Computed properties of Mn8Al (I4/mmm)

Mn8Al was modelled from Fe8Al (I4/mmm) by replacing Fe by Cr, then replacing Cr by Mn.

How was it computed?
VASP relaxed the cell in PBEsol, with PBE PAW potentials (Al, Mn_pv), a 500 eV cutoff, Gaussian smearing of 0.1 eV. A copy was also relaxed with the machine-learned potential PET-OMat-S.

Computing times, on virtual CPUs of a shared Intel Xeon server
Method | k-points | One run
PBEsol (VASP) | 12×12×12 | not given
r2SCAN (VASP) | 12×12×12 | not given
PET-OMat-S | n/a | under 1 s on 1 CPU
PBEsol+DMFT (w2dynamics) | 14×14×14 | 9.7 min on 16 CPUs
One run is the wall time to compute the 9-atom cell from scratch, at fixed geometry with those k-points, plus any analysis of its bands, orbitals and charges, which differs between methods. DMFT's k-points and times are for primitive cells, which can have fewer atoms, and one run covers its bands and all the iterations of its loop.

A machine-learned potential finds that this structure, once disturbed, distorts and gains at least 12 meV per atom. The formation energy's elemental references include antiferromagnetic fcc Mn. The density of states is a broadened average over interpolated bands, and can be 20% or more from the value at the Fermi level itself. Bulk Mn8Al was computed with parallel spins. At its relaxed geometry under PBEsol, one antiparallel start ends about 60 meV per magnetic atom higher, and no other order was tried.

What does the calculation predict?
Formation energy (eV/atom): PBEsol gives −0.043, PET-OMat-S gives −0.061
Spin moment per atom (μB): PBEsol gives 0.57
Volume per atom (Å³): PBEsol gives 10.81, PET-OMat-S gives 11.42
Density of states at E_F (states/eV per atom): PBEsol gives 1.48

It has no band gap in PBEsol, and the states at the Fermi level are mainly Mn d. Dynamical mean-field theory (PBEsol+DMFT in w2dynamics; U = 6 eV and J = 0.76 eV on Mn d) describes the paramagnet at 600 K. Such results depend on U and J. The paramagnet is a metal whose quasiparticles are damped, so its mass enhancement is rough. It has a mass enhancement of 2.4 and unscreened d moments of up to 1.4 μB.

What is known of its stability?
At 0 K, PET-OMat-S finds it unstable, with imaginary vibration at the zone centre (down to 44i cm⁻¹).

Where are the atoms?
data_Mn8Al
_symmetry_space_group_name_H-M 'I4/mmm'
_symmetry_Int_Tables_number 139
_cell_length_a 8.385
_cell_length_b 8.385
_cell_length_c 2.769
_cell_angle_alpha 90
_cell_angle_beta 90
_cell_angle_gamma 90
loop_
_atom_site_label
_atom_site_fract_x
_atom_site_fract_y
_atom_site_fract_z
Al1 0 0 0
Mn1 0.3273 0.3273 0
Mn2 0 0.3307 0